Crystal record: SrYPb6 (Fm-3m)

SrYPb6 was modelled from CaPb3 (Pm-3m) by replacing Ca by Y, then replacing 50% of the Y by Sr in an ordered pattern.

We optimised the atoms and lattice with plane-wave r2SCAN in VASP, keeping the symmetry. For comparison we relaxed it with PBEsol (VASP), the machine-learned potential PET-OMAD-S and SCAN (VASP).

Computing times, on virtual CPUs of a shared AMD EPYC server
Method | k-points | One run
r2SCAN (VASP) | 7×7×7 | not given
r2SCAN (GPAW) | 7×7×7 | 7.2 min on 6 CPUs
PBEsol (VASP) | 7×7×7 | not given
SCAN (VASP) | 7×7×7 | not given
OFR2 (VASP) | 7×7×7 | not given
HSE06 (VASP) | 6×6×6 | not given
PET-OMAD-S | n/a | under 1 s on 1 CPU
One run is the wall time to compute the 8-atom cell from scratch, at fixed geometry with those k-points, plus any analysis of its bands, orbitals and charges, which differs between methods. HSE06 (VASP) takes its exact exchange from every second k-point along each axis.

r2SCAN: This metal's shear constants change too much with the k-mesh or smearing to give. The density of states is a broadened average over interpolated bands, and can be 20% or more from the value at the Fermi level itself.

The crystal is cubic (Fm-3m). Its primitive cell in JSON:
{"lattice_angstrom": [[4.9277, 0.0, 4.9277], [0.0, 4.9277, 4.9277], [-4.9277, 0.0, 4.9277]], "species": ["Sr", "Y", "Pb", "Pb", "Pb", "Pb", "Pb", "Pb"], "fractional": [[0.0, 0.0, 0.0], [0.5, 0.0, 0.5], [0.0, 0.5, 0.0], [0.5, 0.5, 0.5], [0.0, 0.5, 0.5], [0.5, 0.5, 0.0], [0.5, 0.0, 0.0], [0.0, 0.0, 0.5]]}

Property | r2SCAN | PBEsol | PET-OMAD-S | SCAN
Formation energy (eV/atom) | −0.418 | −0.374 | −0.371 | −0.460
Volume per atom (Å³) | 29.91 | 28.83 | 28.92 | 29.49
Bulk modulus (GPa) | 47 | 49 | 46 | n/a
Density of states within 0.4 eV of E_F (states/eV per atom) | 0.48 | 0.49 | n/a | 0.47
Shear modulus (GPa) | n/a | 17 | 17 | n/a
Debye temperature from elasticity (K) | n/a | 141 | 141 | n/a

It has no band gap in r2SCAN. It has none in HSE06 either.

At 0 K, PBEsol finds no imaginary vibration at the zone centre.